Relaxed structures: InAlBSb3

In InAlBSb3, a fraction x of the In atoms was replaced by Ga. Every composition used one cell of 12 atoms with 2 of these sites, and the atoms and the lattice relaxed.

InAlBSb3 (Cm), relaxed in r2SCAN:
{"group": "Cm", "cell": {"a": 7.332, "b": 4.23, "c": 10.628, "beta": 90.03}, "sites": [["Al", "2a", 0.3331, 0, 0.6824], ["B", "2a", 0.0001, 0, 0.9895], ["In", "2a", 0.1664, 0.5, 0.3176], ["Sb", "2a", 0.1669, 0.5, 0.053], ["Sb", "2a", 0.3336, 0, 0.4338], ["Sb", "2a", 0.4999, 0.5, 0.7737]]}

InAlBSb3 (Cm), relaxed in PBEsol:
{"group": "Cm", "cell": {"a": 7.275, "b": 4.192, "c": 10.602, "beta": 90.0}, "sites": [["Al", "2a", 0.3333, 0, 0.3177], ["B", "2a", 0.4997, 0.5, 0.0092], ["In", "2a", 0.1663, 0.5, 0.6843], ["Sb", "2a", 0.0002, 0, 0.2245], ["Sb", "2a", 0.1667, 0.5, 0.9482], ["Sb", "2a", 0.3338, 0, 0.5662]]}

InAlBSb3 (Cm), relaxed in HSE06:
{"group": "Cm", "cell": {"a": 7.301, "b": 4.216, "c": 10.609, "beta": 90.03}, "sites": [["Al", "2a", 0.1667, 0.5, 0.3178], ["B", "2a", 0.4998, 0.5, 0.0107], ["In", "2a", 0.3334, 0, 0.6821], ["Sb", "2a", 0.0001, 0, 0.2259], ["Sb", "2a", 0.1666, 0.5, 0.5664], ["Sb", "2a", 0.3333, 0, 0.9471]]}

InAlBSb3 (Cm), relaxed in HISS:
{"group": "Cm", "cell": {"a": 7.27, "b": 4.197, "c": 10.553, "beta": 90.04}, "sites": [["Al", "2a", 0.3328, 0, 0.6819], ["B", "2a", 0.0006, 0, 0.9894], ["In", "2a", 0.1666, 0.5, 0.3182], ["Sb", "2a", 0.1671, 0.5, 0.0536], ["Sb", "2a", 0.3334, 0, 0.4329], ["Sb", "2a", 0.4995, 0.5, 0.774]]}

InGaAl2B2Sb6 (Cm), relaxed in PBEsol:
{"group": "Cm", "cell": {"a": 22.063, "b": 4.152, "c": 7.217, "beta": 109.09}, "sites": [["Al", "2a", 0.3389, 0, 0.6694], ["Al", "2a", 0.3398, 0.5, 0.1747], ["B", "2a", 0.4971, 0.5, 0.9978], ["B", "2a", 0.4974, 0, 0.4969], ["Ga", "2a", 0.1589, 0.5, 0.3262], ["In", "2a", 0.1593, 0, 0.8246], ["Sb", "2a", 0.0269, 0, 0.6941], ["Sb", "2a", 0.0308, 0.5, 0.1972], ["Sb", "2a", 0.2113, 0, 0.5315], ["Sb", "2a", 0.2141, 0.5, 0.0623], ["Sb", "2a", 0.3871, 0.5, 0.8879], ["Sb", "2a", 0.3885, 0, 0.3874]]}

InGaAl2B2Sb6 (Cm), relaxed in HSE06:
{"group": "Cm", "cell": {"a": 22.099, "b": 4.169, "c": 7.24, "beta": 109.11}, "sites": [["Al", "2a", 0.339, 0, 0.6699], ["Al", "2a", 0.3399, 0.5, 0.1749], ["B", "2a", 0.4965, 0.5, 0.9972], ["B", "2a", 0.4967, 0, 0.4965], ["Ga", "2a", 0.1598, 0.5, 0.3267], ["In", "2a", 0.1598, 0, 0.8255], ["Sb", "2a", 0.0272, 0, 0.6944], ["Sb", "2a", 0.0311, 0.5, 0.1973], ["Sb", "2a", 0.2114, 0, 0.5321], ["Sb", "2a", 0.2142, 0.5, 0.0612], ["Sb", "2a", 0.3866, 0.5, 0.8874], ["Sb", "2a", 0.3879, 0, 0.3869]]}

InGaAl2B2Sb6 (Cm), relaxed in HISS:
{"group": "Cm", "cell": {"a": 21.983, "b": 4.152, "c": 7.203, "beta": 109.12}, "sites": [["Al", "2a", 0.3388, 0, 0.6698], ["Al", "2a", 0.3397, 0.5, 0.1749], ["B", "2a", 0.4965, 0.5, 0.9972], ["B", "2a", 0.4966, 0, 0.4965], ["Ga", "2a", 0.16, 0.5, 0.3269], ["In", "2a", 0.1601, 0, 0.8261], ["Sb", "2a", 0.0276, 0, 0.6948], ["Sb", "2a", 0.0316, 0.5, 0.1977], ["Sb", "2a", 0.2109, 0, 0.5316], ["Sb", "2a", 0.2138, 0.5, 0.0605], ["Sb", "2a", 0.3864, 0.5, 0.8873], ["Sb", "2a", 0.3877, 0, 0.3868]]}

GaAlBSb3 (Cm), relaxed in r2SCAN:
{"group": "Cm", "cell": {"a": 7.167, "b": 4.14, "c": 10.296, "beta": 90.03}, "sites": [["Al", "2a", 0.1667, 0.5, 0.3246], ["B", "2a", 0.4999, 0.5, 0.0026], ["Ga", "2a", 0.3334, 0, 0.6793], ["Sb", "2a", 0.1667, 0.5, 0.5826], ["Sb", "2a", 0.3333, 0, 0.9356], ["Sb", "2a", 0.5, 0.5, 0.2254]]}

GaAlBSb3 (Cm), relaxed in PBEsol:
{"group": "Cm", "cell": {"a": 7.12, "b": 4.113, "c": 10.274, "beta": 90.04}, "sites": [["Al", "2a", 0.1667, 0.5, 0.3249], ["B", "2a", 0.4999, 0.5, 0.0017], ["Ga", "2a", 0.3334, 0, 0.6805], ["Sb", "2a", 0, 0, 0.2238], ["Sb", "2a", 0.1666, 0.5, 0.5826], ["Sb", "2a", 0.3333, 0, 0.9365]]}

GaAlBSb3 (Cm), relaxed in HSE06:
{"group": "Cm", "cell": {"a": 7.143, "b": 4.127, "c": 10.292, "beta": 90.03}, "sites": [["Al", "2a", 0.1666, 0.5, 0.3244], ["B", "2a", 0.4999, 0.5, 0.003], ["Ga", "2a", 0.3333, 0, 0.6794], ["Sb", "2a", 0, 0, 0.2249], ["Sb", "2a", 0.1667, 0.5, 0.582], ["Sb", "2a", 0.3333, 0, 0.9362]]}

GaAlBSb3 (Cm), relaxed in HISS:
{"group": "Cm", "cell": {"a": 7.109, "b": 4.107, "c": 10.238, "beta": 90.02}, "sites": [["Al", "2a", 0.1666, 0.5, 0.3246], ["B", "2a", 0.4999, 0.5, 0.0027], ["Ga", "2a", 0.3334, 0, 0.6793], ["Sb", "2a", 0, 0, 0.2249], ["Sb", "2a", 0.1667, 0.5, 0.5827], ["Sb", "2a", 0.3333, 0, 0.9357]]}
